Relaxed structures: CsTaTe3

Films of CsTaTe3 with (10-10) faces were cut to different thicknesses. Each has the bulk's composition, and bare surfaces. Indices refer to the conventional cell of the ordered crystal (P63/mmc). The in-plane lattice was held at the bulk's, and all atoms relaxed.

CsTaTe3 (P63/mmc), relaxed in PBEsol (GPAW):
{"group": "P6_3/mmc", "cell": {"a": 7.944, "c": 6.251}, "sites": [["Cs", "2d", "1/3", "2/3", 0.75], ["Ta", "2a", 0, 0, 0], ["Te", "6h", 0.1668, 0.3337, 0.25]]}

The (10-10) surface of CsTaTe3 (P63/mmc), 6.9 Å film, relaxed in PBEsol (GPAW):
10
Lattice="7.943 0 0 0 6.2512 0 0 0 17.5967" pbc="T T F"
Te 3.972 1.619 6.517
Cs 0 1.619 6.795
Te 2.021 4.744 7.582
Te 5.923 4.744 7.582
Ta 3.972 0.056 8.798
Ta 3.972 3.181 8.798
Te 2.021 1.619 10.015
Te 5.923 1.619 10.015
Cs 0 4.744 10.802
Te 3.972 4.744 11.08

The (10-10) surface of CsTaTe3 (P63/mmc), 13.8 Å film, relaxed in PBEsol (GPAW):
20
Lattice="7.943 0 0 0 6.2512 0 0 0 24.4911" pbc="T T F"
Te 3.972 1.619 6.525
Cs 0 1.619 6.766
Te 2.007 4.744 7.618
Te 5.936 4.744 7.618
Ta 3.972 0.048 8.813
Ta 3.972 3.189 8.813
Te 2 1.619 9.99
Te 5.943 1.619 9.99
Cs 0 4.744 11.057
Te 3.972 4.744 11.1
Te 0 1.619 13.391
Cs 3.972 1.619 13.434
Te 1.972 4.744 14.501
Te 5.972 4.744 14.501
Ta 0 0.063 15.678
Ta 0 3.174 15.678
Te 1.964 1.619 16.873
Te 5.979 1.619 16.873
Cs 3.972 4.744 17.725
Te 0 4.744 17.966

The (10-10) surface of CsTaTe3 (P63/mmc), 20.7 Å film, relaxed in PBEsol (GPAW):
30
Lattice="7.943 0 0 0 6.2512 0 0 0 31.3854" pbc="T T F"
Te 3.972 1.619 6.529
Cs 0 1.619 6.765
Te 2.009 4.744 7.621
Te 5.934 4.744 7.621
Ta 3.972 0.049 8.82
Ta 3.972 3.188 8.82
Te 1.997 1.619 9.989
Te 5.946 1.619 9.989
Cs 0 4.744 11.074
Te 3.972 4.744 11.107
Te 0 1.619 13.399
Cs 3.972 1.619 13.418
Te 1.985 4.744 14.538
Te 5.958 4.744 14.538
Ta 0 0.056 15.693
Ta 0 3.181 15.693
Te 1.985 1.619 16.848
Te 5.958 1.619 16.848
Te 0 4.744 17.986
Cs 3.972 4.744 17.968
Cs 0 1.619 20.311
Te 3.972 1.619 20.278
Te 1.997 4.744 21.396
Te 5.946 4.744 21.396
Ta 3.972 0.063 22.565
Ta 3.972 3.175 22.565
Te 2.009 1.619 23.764
Te 5.934 1.619 23.764
Cs 0 4.744 24.621
Te 3.972 4.744 24.856
